Relaxed structures: ZnAl2O4

In ZnAl2O4, every Zn atom was replaced by Mg, Cu or Cd. Each began in the structure of ZnAl2O4, and the atoms and the lattice relaxed within its symmetry.

CdAl2O4 (Fd-3m), relaxed in r2SCAN+D3(BJ) (VASP):
{"group": "Fd-3m", "origin": 2, "cell": {"a": 8.361}, "sites": [["Al", "16c", 0, 0, 0], ["Cd", "8b", 0.125, 0.125, 0.625], ["O", "32e", 0.0204, 0.0204, 0.2296]]}

CdAl2O4 (Fd-3m), held on the lattice of ZnAl2O4, relaxed in r2SCAN (VASP):
{"group": "Fd-3m", "origin": 2, "cell": {"a": 8.081}, "sites": [["Al", "16c", 0, 0, 0], ["Cd", "8b", 0.125, 0.125, 0.625], ["O", "32e", 0.02, 0.02, 0.23]]}

CdAl2O4 (Fd-3m), held on the lattice of ZnAl2O4, relaxed in r2SCAN+D3(BJ) (VASP):
{"group": "Fd-3m", "origin": 2, "cell": {"a": 8.057}, "sites": [["Al", "16c", 0, 0, 0], ["Cd", "8b", 0.125, 0.125, 0.625], ["O", "32e", 0.0199, 0.0199, 0.2301]]}
